Relaxed structures: YHfPt4Ga2

In YHfPt4Ga2, every Ga atom was replaced by Si, Zn or Ge. Each began in the structure of YHfPt4Ga2, and the atoms and the lattice relaxed within its symmetry.

YHfPt4Ga2 (P-6m2), relaxed in LDA (VASP):
{"group": "P-6m2", "cell": {"a": 4.26, "c": 8.753}, "sites": [["Ga", "2i", "2/3", "1/3", 0.2492], ["Hf", "1d", "1/3", "2/3", 0.5], ["Pt", "2g", 0, 0, 0.346], ["Pt", "2h", "1/3", "2/3", 0.1752], ["Y", "1a", 0, 0, 0]]}

YHfPt4Ga2 (P-6m2), relaxed in BEEF-vdW (VASP):
{"group": "P-6m2", "cell": {"a": 4.359, "c": 8.958}, "sites": [["Ga", "2i", "2/3", "1/3", 0.2501], ["Hf", "1d", "1/3", "2/3", 0.5], ["Pt", "2g", 0, 0, 0.347], ["Pt", "2h", "1/3", "2/3", 0.1748], ["Y", "1a", 0, 0, 0]]}

YHfPt4Si2 (P-6m2), relaxed in PBEsol (our DFT code):
{"group": "P-6m2", "cell": {"a": 4.207, "c": 8.834}, "sites": [["Hf", "1d", "1/3", "2/3", 0.5], ["Pt", "2g", 0, 0, 0.3425], ["Pt", "2h", "1/3", "2/3", 0.1775], ["Si", "2i", "2/3", "1/3", 0.2527], ["Y", "1a", 0, 0, 0]]}

YHfPt4Si2 (P-6m2), relaxed in LDA (VASP):
{"group": "P-6m2", "cell": {"a": 4.187, "c": 8.772}, "sites": [["Hf", "1d", "1/3", "2/3", 0.5], ["Pt", "2g", 0, 0, 0.3428], ["Pt", "2h", "1/3", "2/3", 0.1768], ["Si", "2i", "2/3", "1/3", 0.2525], ["Y", "1a", 0, 0, 0]]}

YHfPt4Si2 (P-6m2), relaxed in BEEF-vdW (VASP):
{"group": "P-6m2", "cell": {"a": 4.258, "c": 8.97}, "sites": [["Hf", "1d", "1/3", "2/3", 0.5], ["Pt", "2g", 0, 0, 0.3435], ["Pt", "2h", "1/3", "2/3", 0.1775], ["Si", "2i", "2/3", "1/3", 0.2534], ["Y", "1a", 0, 0, 0]]}

YHfPt4Zn2 (P-6m2), relaxed in PBEsol (our DFT code):
{"group": "P-6m2", "cell": {"a": 4.291, "c": 8.72}, "sites": [["Hf", "1d", "1/3", "2/3", 0.5], ["Pt", "2g", 0, 0, 0.3452], ["Pt", "2h", "1/3", "2/3", 0.1723], ["Y", "1a", 0, 0, 0], ["Zn", "2i", "2/3", "1/3", 0.252]]}

YHfPt4Zn2 (P-6m2), relaxed in LDA (VASP):
{"group": "P-6m2", "cell": {"a": 4.26, "c": 8.665}, "sites": [["Hf", "1d", "1/3", "2/3", 0.5], ["Pt", "2g", 0, 0, 0.3453], ["Pt", "2h", "1/3", "2/3", 0.1719], ["Y", "1a", 0, 0, 0], ["Zn", "2i", "2/3", "1/3", 0.2518]]}

YHfPt4Zn2 (P-6m2), relaxed in BEEF-vdW (VASP):
{"group": "P-6m2", "cell": {"a": 4.372, "c": 8.876}, "sites": [["Hf", "1d", "1/3", "2/3", 0.5], ["Pt", "2g", 0, 0, 0.3468], ["Pt", "2h", "1/3", "2/3", 0.1713], ["Y", "1a", 0, 0, 0], ["Zn", "2i", "2/3", "1/3", 0.2527]]}

YHfPt4Ge2 (P-6m2), relaxed in PBEsol (our DFT code):
{"group": "P-6m2", "cell": {"a": 4.294, "c": 8.776}, "sites": [["Ge", "2i", "2/3", "1/3", 0.2497], ["Hf", "1d", "1/3", "2/3", 0.5], ["Pt", "2g", 0, 0, 0.3445], ["Pt", "2h", "1/3", "2/3", 0.1731], ["Y", "1a", 0, 0, 0]]}

YHfPt4Ge2 (P-6m2), relaxed in LDA (VASP):
{"group": "P-6m2", "cell": {"a": 4.273, "c": 8.718}, "sites": [["Ge", "2i", "2/3", "1/3", 0.2496], ["Hf", "1d", "1/3", "2/3", 0.5], ["Pt", "2g", 0, 0, 0.3448], ["Pt", "2h", "1/3", "2/3", 0.1726], ["Y", "1a", 0, 0, 0]]}

YHfPt4Ge2 (P-6m2), relaxed in BEEF-vdW (VASP):
{"group": "P-6m2", "cell": {"a": 4.363, "c": 8.918}, "sites": [["Ge", "2i", "2/3", "1/3", 0.2502], ["Hf", "1d", "1/3", "2/3", 0.5], ["Pt", "2g", 0, 0, 0.346], ["Pt", "2h", "1/3", "2/3", 0.1723], ["Y", "1a", 0, 0, 0]]}

YHfPt4Si2 (P-6m2), held on the lattice of YHfPt4Ga2, relaxed in r2SCAN (our DFT code):
{"group": "P-6m2", "cell": {"a": 4.303, "c": 8.915}, "sites": [["Hf", "1d", "1/3", "2/3", 0.5], ["Pt", "2g", 0, 0, 0.3426], ["Pt", "2h", "1/3", "2/3", 0.1809], ["Si", "2i", "2/3", "1/3", 0.2534], ["Y", "1a", 0, 0, 0]]}

YHfPt4Si2 (P-6m2), held on the lattice of YHfPt4Ga2, relaxed in PBEsol (our DFT code):
{"group": "P-6m2", "cell": {"a": 4.29, "c": 8.811}, "sites": [["Hf", "1d", "1/3", "2/3", 0.5], ["Pt", "2g", 0, 0, 0.3418], ["Pt", "2h", "1/3", "2/3", 0.1789], ["Si", "2i", "2/3", "1/3", 0.2527], ["Y", "1a", 0, 0, 0]]}

YHfPt4Si2 (P-6m2), held on the lattice of YHfPt4Ga2, relaxed in LDA (VASP):
{"group": "P-6m2", "cell": {"a": 4.26, "c": 8.754}, "sites": [["Hf", "1d", "1/3", "2/3", 0.5], ["Pt", "2g", 0, 0, 0.3423], ["Pt", "2h", "1/3", "2/3", 0.1781], ["Si", "2i", "2/3", "1/3", 0.2524], ["Y", "1a", 0, 0, 0]]}

YHfPt4Si2 (P-6m2), held on the lattice of YHfPt4Ga2, relaxed in BEEF-vdW (VASP):
{"group": "P-6m2", "cell": {"a": 4.359, "c": 8.959}, "sites": [["Hf", "1d", "1/3", "2/3", 0.5], ["Pt", "2g", 0, 0, 0.343], ["Pt", "2h", "1/3", "2/3", 0.1791], ["Si", "2i", "2/3", "1/3", 0.2532], ["Y", "1a", 0, 0, 0]]}
